Relaxed structures: SrRhPdO6

In SrRhPdO6, every Rh atom was replaced by Co or Ir. Each began in the structure of SrRhPdO6, and the atoms and the lattice relaxed within its symmetry.

SrRhPdO6 (P312), spin-polarized, relaxed in PBEsol (VASP):
{"group": "P312", "cell": {"a": 5.17, "c": 5.305}, "sites": [["O", "6l", 0.3764, 0.0062, 0.7016], ["Pd", "1d", "1/3", "2/3", 0.5], ["Rh", "1f", "2/3", "1/3", 0.5], ["Sr", "1a", 0, 0, 0]]}

SrRhPdO6 (P312), spin-polarized, relaxed in N12 (VASP):
{"group": "P312", "cell": {"a": 5.173, "c": 5.31}, "sites": [["O", "6l", 0.3754, 0.0064, 0.7002], ["Pd", "1d", "1/3", "2/3", 0.5], ["Rh", "1f", "2/3", "1/3", 0.5], ["Sr", "1a", 0, 0, 0]]}

SrCoPdO6 (P312), spin-polarized, relaxed in PBEsol (VASP):
{"group": "P312", "cell": {"a": 5.015, "c": 5.317}, "sites": [["Co", "1f", "2/3", "1/3", 0.5], ["O", "6l", 0.3875, 0.0188, 0.6973], ["Pd", "1d", "1/3", "2/3", 0.5], ["Sr", "1a", 0, 0, 0]]}

SrCoPdO6 (P312), spin-polarized, relaxed in N12 (VASP):
{"group": "P312", "cell": {"a": 5.012, "c": 5.323}, "sites": [["Co", "1f", "2/3", "1/3", 0.5], ["O", "6l", 0.3868, 0.0181, 0.6967], ["Pd", "1d", "1/3", "2/3", 0.5], ["Sr", "1a", 0, 0, 0]]}

SrIrPdO6 (P312), spin-polarized, relaxed in PBEsol (VASP):
{"group": "P312", "cell": {"a": 5.208, "c": 5.311}, "sites": [["Ir", "1f", "2/3", "1/3", 0.5], ["O", "6l", 0.3738, 0.0068, 0.701], ["Pd", "1d", "1/3", "2/3", 0.5], ["Sr", "1a", 0, 0, 0]]}

SrIrPdO6 (P312), spin-polarized, relaxed in N12 (VASP):
{"group": "P312", "cell": {"a": 5.202, "c": 5.31}, "sites": [["Ir", "1f", "2/3", "1/3", 0.5], ["O", "6l", 0.3744, 0.0089, 0.6993], ["Pd", "1d", "1/3", "2/3", 0.5], ["Sr", "1a", 0, 0, 0]]}

SrCoPdO6 (P312), held on the lattice of SrRhPdO6, spin-polarized, relaxed in r2SCAN (VASP):
{"group": "P312", "cell": {"a": 5.181, "c": 5.371}, "sites": [["Co", "1f", "2/3", "1/3", 0.5], ["O", "6l", 0.3914, 0.0197, 0.6933], ["Pd", "1d", "1/3", "2/3", 0.5], ["Sr", "1a", 0, 0, 0]]}

SrCoPdO6 (P312), held on the lattice of SrRhPdO6, spin-polarized, relaxed in PBEsol (VASP):
{"group": "P312", "cell": {"a": 5.17, "c": 5.305}, "sites": [["Co", "1f", "2/3", "1/3", 0.5], ["O", "6l", 0.3905, 0.019, 0.694], ["Pd", "1d", "1/3", "2/3", 0.5], ["Sr", "1a", 0, 0, 0]]}

SrCoPdO6 (P312), held on the lattice of SrRhPdO6, spin-polarized, relaxed in N12 (VASP):
{"group": "P312", "cell": {"a": 5.173, "c": 5.31}, "sites": [["Co", "1f", "2/3", "1/3", 0.5], ["O", "6l", 0.3899, 0.0182, 0.6935], ["Pd", "1d", "1/3", "2/3", 0.5], ["Sr", "1a", 0, 0, 0]]}
